Relaxed structures: B3P2As

In B3P2As, one As atom in 5 was replaced by S, Sn or Te. All runs used one cell of 30 atoms, in which the atoms and the lattice relaxed.

B3P2As (Imm2), relaxed in PBEsol (VASP):
{"group": "Imm2", "cell": {"a": 3.255, "b": 9.767, "c": 4.606}, "sites": [["As", "2a", 0, 0, 0.7487], ["B", "2b", 0, 0.5, 0.9813], ["B", "4d", 0, 0.1731, 0.0091], ["P", "4d", 0, 0.3322, 0.7508]]}

S substituting for As in B3P2As (Imm2), 1 in 5, relaxed in r2SCAN (VASP):
30
Lattice="-4.8649 4.8946 -2.3006 4.8649 4.8946 2.3006 6.4802 0 -4.5877" pbc="T T T"
B 1.564 4.895 -6.825
B 3.231 3.212 -4.639
B 3.231 6.577 -4.639
P 6.461 1.647 -3.45
P 3.254 1.65 -3.462
P 3.254 8.139 -3.462
P 6.461 8.142 -3.45
As -0.012 4.895 -3.443
As 3.248 4.895 -3.435
As 6.502 4.895 -3.449
B 1.634 1.691 -2.335
B 4.85 1.704 -2.324
B 1.634 8.098 -2.335
B 4.85 8.086 -2.324
B -1.638 4.895 -2.214
B 1.618 4.895 -2.21
B 4.883 4.895 -2.198
B 8.152 4.895 -2.232
P -1.626 3.251 -1.145
P 1.622 3.263 -1.148
P 4.871 3.263 -1.135
P -1.626 6.538 -1.145
P 1.622 6.526 -1.148
P 4.871 6.526 -1.135
B -0.002 3.199 -0.043
B 3.242 3.212 -0.016
B -0.002 6.59 -0.043
B 3.242 6.578 -0.016
As 6.469 4.895 1.149
S 3.243 4.895 1.169

S substituting for As in B3P2As (Imm2), 1 in 5, relaxed in PBEsol (VASP):
30
Lattice="-4.8525 4.8828 -2.2945 4.8525 4.8828 2.2945 6.4629 0 -4.574" pbc="T T T"
B 1.549 4.883 -6.811
B 3.221 3.206 -4.628
B 3.221 6.56 -4.628
P 3.246 1.647 -3.454
P 3.246 8.119 -3.454
P 6.441 1.643 -3.44
As -0.014 4.883 -3.435
As 3.241 4.883 -3.424
As 6.487 4.883 -3.441
P 6.441 8.122 -3.44
B 1.633 1.688 -2.329
B 4.835 1.702 -2.316
B 1.633 8.077 -2.329
B 4.835 8.063 -2.316
B -1.636 4.883 -2.206
B 1.613 4.883 -2.202
B 4.874 4.883 -2.189
B 8.14 4.883 -2.231
P -1.622 3.241 -1.142
P 1.62 3.256 -1.144
P 4.859 3.256 -1.127
P -1.622 6.524 -1.142
P 1.62 6.509 -1.144
P 4.859 6.51 -1.127
B -0.002 3.19 -0.044
B 3.234 3.22 -0.006
B 3.234 6.546 -0.006
B -0.002 6.575 -0.044
As 6.451 4.883 1.146
S 3.235 4.883 1.162

Sn substituting for As in B3P2As (Imm2), 1 in 5, relaxed in r2SCAN (VASP):
30
Lattice="-4.9085 4.9204 -2.3344 4.9085 4.9204 2.3344 6.5391 0 -4.6572" pbc="T T T"
B 1.732 4.92 -6.813
B 3.278 3.198 -4.687
B 3.278 6.643 -4.687
P 3.26 1.645 -3.475
P 6.57 1.651 -3.483
As -3.262 4.92 -3.493
As 0.01 4.92 -3.486
As 3.261 4.92 -3.499
As 6.526 4.92 -3.484
P 3.26 8.196 -3.475
P 6.57 8.19 -3.483
B 1.603 1.705 -2.373
B 4.921 1.687 -2.376
B 1.603 8.136 -2.373
B 4.921 8.154 -2.376
B 4.875 4.92 -2.251
B -1.624 4.92 -2.234
B 1.639 4.92 -2.237
B 8.065 4.92 -2.145
P -1.631 3.272 -1.181
P 1.631 3.254 -1.179
P 4.899 3.257 -1.193
P -1.631 6.569 -1.181
P 1.631 6.587 -1.179
P 4.899 6.584 -1.193
B 3.264 3.115 -0.122
B 3.264 6.726 -0.122
B 0.004 3.212 -0.04
B 0.004 6.629 -0.04
Sn 3.279 4.92 1.156

Sn substituting for As in B3P2As (Imm2), 1 in 5, relaxed in PBEsol (VASP):
30
Lattice="-4.8963 4.9085 -2.3278 4.8963 4.9085 2.3278 6.5229 0 -4.644" pbc="T T T"
B 1.73 4.909 -6.795
B 3.27 3.189 -4.674
B 3.27 6.628 -4.674
P 3.252 1.642 -3.463
P 6.553 1.649 -3.474
As -3.252 4.909 -3.485
As 0.01 4.909 -3.477
As 3.251 4.909 -3.492
As 6.508 4.909 -3.475
P 3.252 8.175 -3.463
P 6.553 8.168 -3.474
B 1.6 1.702 -2.368
B 4.909 1.684 -2.371
B 1.6 8.115 -2.368
B 4.909 8.133 -2.371
B -1.619 4.909 -2.226
B 1.634 4.909 -2.228
B 4.863 4.909 -2.244
B 8.047 4.909 -2.139
P 1.625 3.247 -1.175
P 4.887 3.249 -1.189
P -1.628 3.264 -1.176
P -1.628 6.553 -1.176
P 1.625 6.57 -1.175
P 4.887 6.568 -1.189
B 3.257 3.107 -0.122
B 3.257 6.71 -0.122
B 0.003 3.204 -0.04
B 0.003 6.613 -0.04
Sn 3.269 4.909 1.153

Te substituting for As in B3P2As (Imm2), 1 in 5, relaxed in r2SCAN (VASP):
30
Lattice="-4.9168 4.9434 -2.3257 4.9168 4.9434 2.3257 6.5484 0 -4.6358" pbc="T T T"
B 1.747 4.943 -6.792
B 3.278 3.223 -4.67
B 3.278 6.664 -4.67
P 3.264 1.67 -3.46
P 6.569 1.671 -3.463
As -3.248 4.943 -3.483
As 0.009 4.943 -3.471
As 3.266 4.943 -3.474
As 6.517 4.943 -3.47
P 3.264 8.217 -3.46
P 6.569 8.216 -3.463
B 1.617 1.715 -2.361
B 4.921 1.698 -2.362
B 1.617 8.172 -2.361
B 4.921 8.189 -2.362
B -1.623 4.943 -2.232
B 1.641 4.943 -2.228
B 4.888 4.943 -2.23
B 8.081 4.943 -2.144
P -1.636 3.308 -1.165
P 1.618 3.275 -1.182
P 4.921 3.271 -1.19
P -1.636 6.579 -1.165
P 1.618 6.612 -1.182
P 4.921 6.616 -1.19
B 3.272 3.108 -0.121
B 3.272 6.779 -0.121
B 0.001 3.225 -0.039
B 0.001 6.661 -0.039
Te 3.281 4.943 1.158

Te substituting for As in B3P2As (Imm2), 1 in 5, relaxed in PBEsol (VASP):
30
Lattice="-4.912 4.9232 -2.3202 4.912 4.9232 2.3202 6.541 0 -4.6228" pbc="T T T"
B 1.747 4.923 -6.773
B 3.275 3.209 -4.66
B 3.275 6.637 -4.66
P 6.562 1.666 -3.451
As -3.244 4.923 -3.476
As 0.009 4.923 -3.462
As 3.262 4.923 -3.465
As 6.508 4.923 -3.461
P 6.562 8.18 -3.451
P 3.26 1.665 -3.448
P 3.26 8.181 -3.448
B 1.615 1.707 -2.357
B 4.915 1.691 -2.358
B 1.615 8.139 -2.357
B 4.915 8.155 -2.358
B -1.621 4.923 -2.226
B 1.638 4.923 -2.221
B 4.882 4.923 -2.223
B 8.07 4.923 -2.136
P -1.635 3.293 -1.159
P 1.615 3.262 -1.178
P 4.916 3.258 -1.185
P -1.635 6.553 -1.159
P 1.615 6.585 -1.178
P 4.916 6.588 -1.185
B 3.269 3.098 -0.123
B 3.269 6.749 -0.123
B 0 3.212 -0.041
B 0 6.634 -0.041
Te 3.278 4.923 1.159
